Relaxed structures: Cu2InGaSe4

Biaxial strain was applied to Cu2InGaSe4 in the (110) plane. Positive strain is tensile. The atoms and the rest of the lattice relaxed, so that the only stress is the imposed one.

Cu2InGaSe4 (I-4), -0.75% biaxial strain in the (110) plane, relaxed in PBE (GPAW):
{"group": "C2", "cell": {"a": 8.103, "b": 11.483, "c": 5.769, "beta": 134.6}, "sites": [["Cu", "2a", 0, 0.0007, 0], ["Cu", "2b", 0, 0.7506, 0.5], ["Ga", "2b", 0, 0.2505, 0.5], ["In", "2a", 0, 0.5008, 0], ["Se", "4c", 0.2321, 0.869, 0.9953], ["Se", "4c", 0.2371, 0.1297, 0.4689]]}

Cu2InGaSe4 (I-4), +0.75% biaxial strain in the (110) plane, relaxed in PBE (GPAW):
{"group": "C2", "cell": {"a": 8.118, "b": 11.656, "c": 5.778, "beta": 134.61}, "sites": [["Cu", "2a", 0, 0.9994, 0], ["Cu", "2b", 0, 0.2495, 0.5], ["Ga", "2b", 0, 0.7496, 0.5], ["In", "2a", 0, 0.4993, 0], ["Se", "4c", 0.2324, 0.1309, 0.9955], ["Se", "4c", 0.2372, 0.8702, 0.4693]]}

Cu2InGaSe4 (I-4), +1.5% biaxial strain in the (110) plane, relaxed in PBE (GPAW):
{"group": "C2", "cell": {"a": 8.073, "b": 11.743, "c": 5.783, "beta": 134.23}, "sites": [["Cu", "2a", 0, 0.9988, 0], ["Cu", "2b", 0, 0.249, 0.5], ["Ga", "2b", 0, 0.7492, 0.5], ["In", "2a", 0, 0.4986, 0], ["Se", "4c", 0.2327, 0.1315, 0.996], ["Se", "4c", 0.2374, 0.8708, 0.4695]]}

Cu2InGaSe4 (I-4), +1.5% biaxial strain in the (110) plane, other dimensions held, relaxed in PBE (GPAW):
{"group": "C2", "cell": {"a": 8.164, "b": 11.743, "c": 5.817, "beta": 134.57}, "sites": [["Cu", "2a", 0, 0.0007, 0], ["Cu", "2b", 0, 0.2505, 0.5], ["Ga", "2b", 0, 0.7505, 0.5], ["In", "2a", 0, 0.5008, 0], ["Se", "4c", 0.2327, 0.1297, 0.47], ["Se", "4c", 0.2368, 0.8691, 0.0039]]}
